Relaxed structures: Ta4NbVC4

The amount of Zr in Ta4NbVC4 was varied, by putting it in place of one Ta atom (site 1 of 2) in cells of 20 and 10 atoms. In each cell the atoms and the lattice relaxed.

Zr substituting for Ta (site 1 of 2) in Ta4NbVC4 (C2/m), 12.5% Zr, relaxed in r2SCAN (VASP):
20
Lattice="-0.6704 -3.1379 5.3896 0.67 -3.1384 -5.3899 7.4442 1.5696 0.0065" pbc="T T T"
C 6.659 -1.533 -3.692
Ta 2.858 -3.139 -3.275
Ta 5.239 -1.567 -2.1
C 1.476 -3.141 -1.67
C 6.273 -3.138 -1.079
C 6.31 0.002 -1.112
Ta 2.525 -4.7 -0.617
Ta 2.526 -1.578 -0.617
Nb 7.441 -4.702 0.004
Nb 0 -3.143 0.007
Ta 4.893 -3.136 0.615
Zr 4.848 0.002 0.607
C 1.168 -4.703 1.086
C 1.16 -1.574 1.088
C 5.989 -1.603 1.7
Ta 2.239 -3.139 2.109
V -0.325 -4.699 2.691
V -0.331 -1.579 2.698
Ta 4.563 -1.568 3.29
C 0.811 -3.136 3.713

Zr substituting for Ta (site 1 of 2) in Ta4NbVC4 (C2/m), 12.5% Zr, relaxed in PBE (Quantum ESPRESSO):
20
Lattice="-0.6715 -3.1433 5.3978 0.671 -3.1438 -5.3982 7.4559 1.5724 0.0065" pbc="T T T"
C 6.671 -1.538 -3.698
Ta 2.862 -3.144 -3.281
Ta 5.249 -1.569 -2.103
C 1.475 -3.146 -1.674
C 6.286 -3.143 -1.08
C 6.321 0.002 -1.112
Ta 2.525 -4.708 -0.618
Ta 2.526 -1.581 -0.618
Nb 7.455 -4.71 0.004
Nb 0 -3.148 0.007
Ta 4.906 -3.142 0.617
Zr 4.863 0.002 0.609
C 1.167 -4.711 1.088
C 1.159 -1.576 1.09
C 5.999 -1.603 1.702
Ta 2.239 -3.144 2.111
V -0.325 -4.707 2.695
V -0.332 -1.582 2.702
Ta 4.573 -1.571 3.295
C 0.809 -3.141 3.717

Zr substituting for Ta (site 1 of 2) in Ta4NbVC4 (C2/m), 25% Zr, relaxed in r2SCAN (VASP):
10
Lattice="0 3.1533 0 -0.6743 0 5.4219 7.4857 -1.5766 0.006" pbc="T T T"
Nb 7.483 1.577 0.013
Zr 4.883 0 0.607
C 1.165 1.577 1.095
C 6.05 1.577 1.729
Ta 2.213 0 2.132
V -0.322 1.577 2.711
Ta 4.615 1.577 3.306
C 0.812 0 3.739
C 5.669 0 4.303
Ta 1.826 1.577 4.794

Zr substituting for Ta (site 1 of 2) in Ta4NbVC4 (C2/m), 25% Zr, relaxed in PBE (Quantum ESPRESSO):
10
Lattice="0 3.1587 0 -0.6751 0 5.4304 7.4934 -1.5793 0.0058" pbc="T T T"
Nb -0.001 0 0.007
Zr 4.896 0 0.61
C 1.164 1.579 1.097
C 6.055 1.579 1.73
Ta 2.212 0 2.134
V -0.323 1.579 2.715
Ta 4.622 1.579 3.312
C 0.809 0 3.743
C 5.676 0 4.312
Ta 1.825 1.579 4.801
